Relaxed structures: Ti4NbN5

A uniaxial stress strained Ti4NbN5 along [0001]. Positive strain is tensile. Indices refer to the conventional cell of the ordered crystal (R-3m). On the cubic axes of the simpler crystal in which Ti and Nb aren't told apart, [0001] is of the type <111>. The atoms and the rest of the lattice relaxed, so that the only stress is the imposed one.

Ti4NbN5 (R-3m), -1.6% uniaxial strain along [0001], relaxed in PBEsol:
{"group": "R-3m", "cell": {"a": 3.004, "c": 36.388}, "sites": [["N", "3b", 0, 0, 0.5], ["N", "6c", 0, 0, 0.1011], ["N", "6c", 0, 0, 0.2971], ["Nb", "3a", 0, 0, 0], ["Ti", "6c", 0, 0, 0.1993], ["Ti", "6c", 0, 0, 0.4016]]}

Ti4NbN5 (R-3m), -0.8% uniaxial strain along [0001], relaxed in PBEsol:
{"group": "R-3m", "cell": {"a": 2.996, "c": 36.683}, "sites": [["N", "3b", 0, 0, 0.5], ["N", "6c", 0, 0, 0.1011], ["N", "6c", 0, 0, 0.297], ["Nb", "3a", 0, 0, 0], ["Ti", "6c", 0, 0, 0.1993], ["Ti", "6c", 0, 0, 0.4017]]}

Ti4NbN5 (R-3m), +0.8% uniaxial strain along [0001], relaxed in PBEsol:
{"group": "R-3m", "cell": {"a": 2.982, "c": 37.275}, "sites": [["N", "3b", 0, 0, 0.5], ["N", "6c", 0, 0, 0.1012], ["N", "6c", 0, 0, 0.2968], ["Nb", "3a", 0, 0, 0], ["Ti", "6c", 0, 0, 0.1994], ["Ti", "6c", 0, 0, 0.402]]}

Ti4NbN5 (R-3m), +1.6% uniaxial strain along [0001], relaxed in PBEsol:
{"group": "R-3m", "cell": {"a": 2.975, "c": 37.571}, "sites": [["N", "3b", 0, 0, 0.5], ["N", "6c", 0, 0, 0.1012], ["N", "6c", 0, 0, 0.2968], ["Nb", "3a", 0, 0, 0], ["Ti", "6c", 0, 0, 0.1995], ["Ti", "6c", 0, 0, 0.402]]}

Ti4NbN5 (R-3m), +1.6% uniaxial strain along [0001], other dimensions held, relaxed in PBEsol:
{"group": "R-3m", "cell": {"a": 2.989, "c": 37.571}, "sites": [["N", "3b", 0, 0, 0.5], ["N", "6c", 0, 0, 0.1012], ["N", "6c", 0, 0, 0.2969], ["Nb", "3a", 0, 0, 0], ["Ti", "6c", 0, 0, 0.1995], ["Ti", "6c", 0, 0, 0.402]]}
